Relaxed structures: CoRu

Films of CoRu with (110) faces were cut to different thicknesses. Each has the bulk's composition, and bare surfaces. Indices refer to the conventional cell of the ordered crystal (P4/mmm). On the cubic axes of the simpler crystal in which Ru and Co aren't told apart, (110) is of the type {100}. The in-plane lattice was held at the bulk's, and all atoms relaxed.

The (110) surface of CoRu (P4/mmm), 3.6 Å film, spin-polarized, relaxed in PBEsol:
4
Lattice="3.5893 0 0 0 3.6142 0 0 0 14.8069" pbc="T T F"
Co 1.795 0 6.642
Ru 0 1.807 6.559
Ru 0 0 8.248
Co 1.795 1.807 8.165

The (110) surface of CoRu (P4/mmm), 7.2 Å film, spin-polarized, relaxed in PBEsol:
8
Lattice="3.5893 0 0 0 3.6142 0 0 0 18.4206" pbc="T T F"
Ru 0 1.807 6.528
Co 1.795 0 6.642
Ru 0 0 8.248
Co 1.795 1.807 8.293
Co 1.795 0 10.128
Ru 0 1.807 10.173
Co 1.795 1.807 11.779
Ru 0 0 11.893

The (110) surface of CoRu (P4/mmm), 10.8 Å film, spin-polarized, relaxed in PBEsol:
12
Lattice="3.5893 0 0 0 3.6142 0 0 0 22.0344" pbc="T T F"
Ru 0 1.807 6.518
Co 1.795 0 6.641
Ru 0 0 8.259
Co 1.795 1.807 8.286
Co 1.795 0 10.143
Ru 0 1.807 10.122
Ru 0 0 11.912
Co 1.795 1.807 11.891
Co 1.795 0 13.748
Ru 0 1.807 13.776
Co 1.795 1.807 15.394
Ru 0 0 15.516
